Relaxed structures: SiC

A uniaxial stress strained SiC along [0001]. Positive strain is tensile. The atoms and the rest of the lattice relaxed, so that the only stress is the imposed one.

SiC (P63mc), -0.5% uniaxial strain along [0001], relaxed in PBEsol (Quantum ESPRESSO):
{"group": "P6_3mc", "cell": {"a": 3.079, "c": 10.024}, "sites": [["C", "2a", 0, 0, 0.0003], ["C", "2b", "1/3", "2/3", 0.2496], ["Si", "2a", 0, 0, 0.1881], ["Si", "2b", "1/3", "2/3", 0.438]]}

SiC (P63mc), +0.5% uniaxial strain along [0001], relaxed in PBEsol (Quantum ESPRESSO):
{"group": "P6_3mc", "cell": {"a": 3.076, "c": 10.125}, "sites": [["C", "2a", 0, 0, 0.0006], ["C", "2b", "1/3", "2/3", 0.25], ["Si", "2a", 0, 0, 0.1878], ["Si", "2b", "1/3", "2/3", 0.4377]]}

SiC (P63mc), +1% uniaxial strain along [0001], relaxed in PBEsol (Quantum ESPRESSO):
{"group": "P6_3mc", "cell": {"a": 3.075, "c": 10.175}, "sites": [["C", "2a", 0, 0, 0.0007], ["C", "2b", "1/3", "2/3", 0.2501], ["Si", "2a", 0, 0, 0.1876], ["Si", "2b", "1/3", "2/3", 0.4376]]}

SiC (P63mc), +1% uniaxial strain along [0001], other dimensions held, relaxed in PBEsol (Quantum ESPRESSO):
{"group": "P6_3mc", "cell": {"a": 3.078, "c": 10.175}, "sites": [["C", "2a", 0, 0, 0.0007], ["C", "2b", "1/3", "2/3", 0.2501], ["Si", "2a", 0, 0, 0.1876], ["Si", "2b", "1/3", "2/3", 0.4376]]}
